Relaxed structures: LaCoSi

The outermost plane of Si on both faces of a (100) film of LaCoSi was replaced by Ga, Sn or Pb. The film has 12 atoms in its cell. They relaxed, at the in-plane lattice that an earlier step gave it.

A (100) film of LaCoSi, about 8 Å thick (on the ordered crystal's own axes), relaxed in PBE (VASP):
12
Lattice="4.0448 0 0 0 7.3655 0 0 0 19.0819" pbc="T T F"
La 2.022 5.489 6.35
Si 2.022 1.077 6.482
Co 0 0.02 6.798
La 0 2.354 8.363
Co 2.022 7.28 8.579
Si 0 6.065 8.651
Si 2.022 1.301 10.43
Co 0 0.085 10.503
La 2.022 5.011 10.719
Co 2.022 7.346 12.284
Si 0 6.288 12.6
La 0 1.876 12.732

A (100) film of LaCoSi, about 8 Å thick (on the ordered crystal's own axes), with Ga for the outermost Si, relaxed in PBE (VASP):
12
Lattice="4.0448 0 0 0 7.3655 0 0 0 19.3892" pbc="T T F"
Ga 2.022 1.207 6.399
La 2.022 5.541 6.453
Co 0 7.334 6.891
La 0 2.327 8.535
Co 2.022 7.272 8.731
Si 0 6.105 8.796
Si 2.022 1.261 10.593
Co 0 0.093 10.658
La 2.022 5.039 10.854
Co 2.022 0.032 12.499
La 0 1.824 12.936
Ga 0 6.159 12.99

A (100) film of LaCoSi, about 8 Å thick (on the ordered crystal's own axes), with Sn for the outermost Si, relaxed in PBE (VASP):
12
Lattice="4.0448 0 0 0 7.3655 0 0 0 19.3892" pbc="T T F"
Sn 2.022 1.341 6.23
La 2.022 5.475 6.489
Co 0 7.294 6.882
La 0 2.339 8.598
Co 2.022 7.299 8.693
Si 0 6.109 8.803
Si 2.022 1.256 10.586
Co 0 0.067 10.696
La 2.022 5.026 10.791
Co 2.022 0.071 12.507
La 0 1.891 12.9
Sn 0 6.025 13.159

A (100) film of LaCoSi, about 8 Å thick (on the ordered crystal's own axes), with Pb for the outermost Si, relaxed in PBE (VASP):
12
Lattice="4.0448 0 0 0 7.3655 0 0 0 19.3892" pbc="T T F"
Pb 2.022 1.429 6.105
La 2.022 5.499 6.476
Co 0 7.282 6.872
La 0 2.334 8.612
Co 2.022 7.305 8.69
Si 0 6.111 8.801
Si 2.022 1.255 10.588
Co 0 0.061 10.699
La 2.022 5.031 10.777
Co 2.022 0.084 12.517
La 0 1.867 12.913
Pb 0 5.937 13.284
